Relaxed structures: Ag6InAl

Films of Ag6InAl with (11-20) faces were cut to different thicknesses. Each has the bulk's composition, and bare surfaces. The in-plane lattice was held at the bulk's, and all atoms relaxed.

The (11-20) surface of Ag6InAl (R-3), 3.8 Å film, relaxed in r2SCAN:
8
Lattice="5.2698 0.0436 0 -0.6882 7.1944 0 0 0 16.0699" pbc="T T F"
Ag 1.224 1.72 6.624
Ag 2.113 4.698 7.09
Ag -0.364 6.218 7.093
Al 2.635 0.022 8.035
In -0.344 3.597 8.035
Ag 4.946 1.02 8.977
Ag 2.469 2.54 8.98
Ag 3.358 5.518 9.446

The (11-20) surface of Ag6InAl (R-3), 3.8 Å film, relaxed in PBEsol:
8
Lattice="5.2143 0.0394 0 -0.686 7.1143 0 0 0 16.0699" pbc="T T F"
Ag 1.208 1.702 6.631
Ag 2.092 4.639 7.095
Ag -0.383 6.149 7.095
Al 2.607 0.02 8.035
In -0.343 3.557 8.035
Ag 4.912 1.005 8.975
Ag 2.436 2.515 8.975
Ag 3.321 5.452 9.438

The (11-20) surface of Ag6InAl (R-3), 3.8 Å film, relaxed in r2SCAN+SOC:
8
Lattice="5.2675 0.0437 0 -0.6877 7.1914 0 0 0 16.0699" pbc="T T F"
Ag 1.221 1.718 6.625
Ag 2.112 4.696 7.093
Ag -0.363 6.214 7.095
Al 2.634 0.022 8.035
In -0.344 3.596 8.035
Ag 4.943 1.021 8.975
Ag 2.468 2.539 8.977
Ag 3.359 5.517 9.445

The (11-20) surface of Ag6InAl (R-3), 7.6 Å film, relaxed in r2SCAN:
16
Lattice="5.2698 0.0436 0 -0.6882 7.1944 0 0 0 19.89" pbc="T T F"
Ag 1.73 1.777 6.918
Ag 2.203 4.613 7.112
Ag -0.347 5.756 7.351
In 4.426 2.883 7.542
Al 2.406 7.053 7.95
Ag 0.251 0.675 9.16
Ag 1.938 2.976 9.424
Ag 3.44 5.328 9.81
Ag 0.798 5.507 10.08
Ag 2.988 0.665 10.466
Ag 4.675 2.966 10.73
Al 1.831 3.782 11.94
In 0.499 0.758 12.348
Ag 4.584 5.08 12.539
Ag 2.035 6.222 12.778
Ag 3.196 1.864 12.972

The (11-20) surface of Ag6InAl (R-3), 7.6 Å film, relaxed in PBEsol:
16
Lattice="5.2143 0.0394 0 -0.686 7.1143 0 0 0 19.89" pbc="T T F"
Ag 1.691 1.718 6.938
Ag 2.113 4.535 7.116
Ag -0.394 5.754 7.348
In 4.41 2.949 7.633
Al 2.329 6.937 8.009
Ag 0.221 0.679 9.171
Ag 1.941 2.934 9.397
Ag 3.401 5.275 9.849
Ag 0.784 5.436 10.041
Ag 2.93 0.663 10.493
Ag 4.65 2.917 10.719
Al 1.857 3.774 11.881
In 0.461 0.647 12.257
Ag 4.579 4.957 12.542
Ag 2.072 6.175 12.774
Ag 3.18 1.878 12.952

The (11-20) surface of Ag6InAl (R-3), 7.6 Å film, relaxed in r2SCAN+SOC:
16
Lattice="5.2675 0.0437 0 -0.6877 7.1914 0 0 0 19.89" pbc="T T F"
Ag 1.731 1.778 6.92
Ag 2.21 4.611 7.111
Ag -0.337 5.752 7.352
In 4.427 2.879 7.544
Al 2.406 7.05 7.949
Ag 0.253 0.674 9.16
Ag 1.934 2.976 9.425
Ag 3.439 5.325 9.801
Ag 0.797 5.506 10.089
Ag 2.989 0.663 10.465
Ag 4.67 2.965 10.73
Al 1.83 3.78 11.941
In 0.497 0.76 12.346
Ag 4.573 5.078 12.538
Ag 2.026 6.22 12.779
Ag 3.192 1.861 12.97

The (11-20) surface of Ag6InAl (R-3), 11.5 Å film, relaxed in r2SCAN:
24
Lattice="5.2698 0.0436 0 -0.6882 7.1944 0 0 0 23.7102" pbc="T T F"
Ag 1.921 1.797 6.833
Ag 2.793 4.665 7.067
In 4.545 2.591 7.522
Ag 0.204 5.258 7.677
Al 2.348 7.027 8.137
Ag 0.346 0.469 8.984
Ag 1.832 3.062 9.258
Ag 3.534 5.295 9.862
Ag 0.909 5.406 10.496
Ag 2.733 0.815 10.638
Ag 4.72 2.828 10.69
In 0 0 11.855
Al 2.291 3.619 11.855
Ag -0.138 4.41 13.021
Ag 1.848 6.423 13.072
Ag 3.673 1.832 13.214
Ag 1.048 1.943 13.848
Ag 2.749 4.176 14.452
Ag 4.236 6.769 14.726
Al 2.233 0.211 15.573
Ag 4.378 1.98 16.034
In 0.037 4.647 16.188
Ag 1.788 2.572 16.643
Ag 2.661 5.441 16.877

The (11-20) surface of Ag6InAl (R-3), 11.5 Å film, relaxed in PBEsol:
24
Lattice="5.2143 0.0394 0 -0.686 7.1143 0 0 0 23.7102" pbc="T T F"
Ag 1.9 1.734 6.89
Ag 2.688 4.585 7.089
In 4.503 2.622 7.619
Ag 0.136 5.273 7.677
Al 2.309 6.913 8.199
Ag 0.322 0.494 9.039
Ag 1.827 3.024 9.272
Ag 3.5 5.22 9.88
Ag 0.897 5.346 10.48
Ag 2.698 0.811 10.668
Ag 4.684 2.787 10.717
In 0 0 11.855
Al 2.264 3.577 11.855
Ag -0.156 4.366 12.993
Ag 1.83 6.343 13.042
Ag 3.631 1.808 13.23
Ag 1.029 1.933 13.831
Ag 2.702 4.13 14.438
Ag 4.207 6.659 14.672
Al 2.22 0.241 15.511
Ag 4.392 1.881 16.033
In 0.026 4.531 16.091
Ag 1.841 2.569 16.622
Ag 2.628 5.419 16.821

The (11-20) surface of Ag6InAl (R-3), 11.5 Å film, relaxed in r2SCAN+SOC:
24
Lattice="5.2675 0.0437 0 -0.6877 7.1914 0 0 0 23.7102" pbc="T T F"
Ag 1.915 1.8 6.832
Ag 2.791 4.666 7.073
In 4.54 2.587 7.526
Ag 0.205 5.257 7.676
Al 2.346 7.031 8.137
Ag 0.346 0.469 8.986
Ag 1.833 3.058 9.26
Ag 3.53 5.293 9.854
Ag 0.906 5.402 10.493
Ag 2.734 0.812 10.639
Ag 4.714 2.829 10.688
In 0 0 11.855
Al 2.29 3.618 11.855
Ag -0.135 4.406 13.022
Ag 1.846 6.423 13.071
Ag 3.674 1.833 13.217
Ag 1.05 1.942 13.856
Ag 2.747 4.177 14.45
Ag 4.234 6.766 14.724
Al 2.234 0.204 15.574
Ag 4.375 1.978 16.034
In 0.04 4.648 16.184
Ag 1.789 2.569 16.637
Ag 2.665 5.435 16.878
